Hg5SSe4 (I-4)

This crystal was modelled from Cd5SSe4 (I-4; itself made from CdSe by substitution) by replacing Cd by Hg.

How was it computed?
Our DFT code relaxed the cell in r2SCAN, with our DFT code's soft PAW datasets, plane waves to 500 eV, Gaussian smearing of 0.02 eV. A copy was also relaxed with PBEsol (our DFT code).

Computing times, on virtual CPUs of a shared AMD EPYC server
Method | k-points | One run
r2SCAN (our DFT code) | 5×5×5 | 1.9 min on 1 CPU
PBEsol (our DFT code) | 5×5×5 | 76 s on 1 CPU
r2SCAN+D3(BJ)-ATM (our DFT code) | 5×5×5 | 78 s on 1 CPU
HSE06 (VASP) | 3×3×3 | not given
HISS (our DFT code) | 3×3×3 | 81 s on 2 CPUs
One run is the wall time to compute the 10-atom cell from scratch, at fixed geometry with those k-points, plus any analysis of its bands, orbitals and charges, which differs between methods.

The formation energy's elemental references include the S8 molecule. For the thermal conductivity, force constants were fitted to randomly displaced supercells, with k-meshes of their own, for the phonons' Boltzmann equation with three-phonon, four-phonon and isotope scattering. The crystal is perfect, ordered and at its 0 K volume, and conduction and scattering by electrons are left out. With PBEsol, half of about 90 measured crystals came within a fifth and nine in ten within a factor of 1.7, not counting the softest and most anharmonic, for which no value is given. Heat that tunnels between modes is added, by Wigner's formula. Where a gap was too narrow for Born charges, long-range dipole forces are left out, which in tests changed a value by up to about 10%. Where vibrations are sensitive to thermal motion, as here, PBEsol has typically come out a sixth too low. A random alloy can conduct several times less than an ordered one, and tens of times less if its masses differ widely.

Where are the atoms?
Tetragonal, I-4 (No. 82), with a = 9.692 Å, c = 6.134 Å
S 2a (0, 0, 0)
Se 8g (0.400, 0.203, 0.000)
Hg 8g (0.304, 0.403, 0.261), 2d (1/2, 0, 1/4)

What does the calculation predict?
Property | Method and value
Formation energy (eV/atom) | r2SCAN gives −0.248, PBEsol gives −0.206
Volume per atom (Å³) | r2SCAN gives 28.81, PBEsol gives 28.10
Mean lattice thermal conductivity at 300 K (W/(m K)) | PBEsol gives 1.0
Bulk modulus (GPa) | PBEsol gives 53

It has no band gap in r2SCAN.

What is known of its stability?
At 0 K, r2SCAN finds no imaginary vibration at the zone centre.